Trigonal PdPt2In3 from first principles

This crystal was built from PdIn (Pm-3m) by replacing 66.7% of the Pd by Pt in an ordered pattern.

Our DFT code relaxed the cell in r2SCAN, with our DFT code's soft PAW datasets, plane waves to 500 eV, Gaussian smearing of 0.1 eV. A copy was also relaxed with the hybrid HSE06 (our DFT code) and PBEsol (our DFT code).

Computing times, on virtual CPUs of a shared AMD EPYC server
Method | k-points | One run
r2SCAN (our DFT code) | 9×9×6 | 39 s on 1 CPU
r2SCAN (VASP) | 9×9×6 | not given
PBEsol (our DFT code) | 9×9×6 | 21 s on 1 CPU
HSE06 (our DFT code) | 7×7×5 | 31 s on 4 CPUs
RPA@r2SCAN (VASP) | n/a | not given
One run is the wall time to compute the 6-atom cell from scratch, at fixed geometry with those k-points, plus any analysis of its bands, orbitals and charges, which differs between methods. The RPA's time for a cell covers about twenty starts of its program, on the primitive cell and several k-meshes, which count as one run.

HSE06 tends to make a metal's bands too wide and its moments too large, so a GGA is often nearer to measurement. The density of states is a broadened average over interpolated bands, and can be 20% or more from the value at the Fermi level itself.

Formation energy (eV/atom): r2SCAN gives −0.521, HSE06 gives −0.642, PBEsol gives −0.448
Volume per atom (Å³): r2SCAN gives 17.71, HSE06 gives 17.61, PBEsol gives 17.39
Bulk modulus (GPa): HSE06 gives 142, PBEsol gives 143
Density of states within 0.4 eV of E_F (states/eV per atom): r2SCAN gives 0.32, HSE06 gives 0.27, PBEsol gives 0.36
Shear modulus (GPa): PBEsol gives 20
Debye temperature from elasticity (K): PBEsol gives 161

It has no band gap in r2SCAN. It has none in HSE06 either.

At 0 K, r2SCAN finds no imaginary vibration at the zone centre. Its r2SCAN energy of mixing from PdIn and PtIn in the Pm-3m structure is −23 meV/atom. The RPA's numerical error is about 5 meV per atom in a crystal with a clear gap and 15 in one without, or at times three times that, so it doesn't resolve smaller differences. In RPA@r2SCAN (VASP), at the r2SCAN geometry, this crystal's formation energy from the elements is −0.536 eV/atom, and its energy of mixing from PdIn and PtIn in the Pm-3m structure is −12.7 meV/atom.

data_PdPt2In3
_symmetry_space_group_name_H-M 'P-3m1'
_symmetry_Int_Tables_number 164
_cell_length_a 4.621
_cell_length_b 4.621
_cell_length_c 5.745
_cell_angle_alpha 90
_cell_angle_beta 90
_cell_angle_gamma 120
loop_
_atom_site_label
_atom_site_fract_x
_atom_site_fract_y
_atom_site_fract_z
Pt1 0.6667 0.3333 0.3048
Pd1 0 0 0
In1 0 0 0.5
In2 0.3333 0.6667 0.1798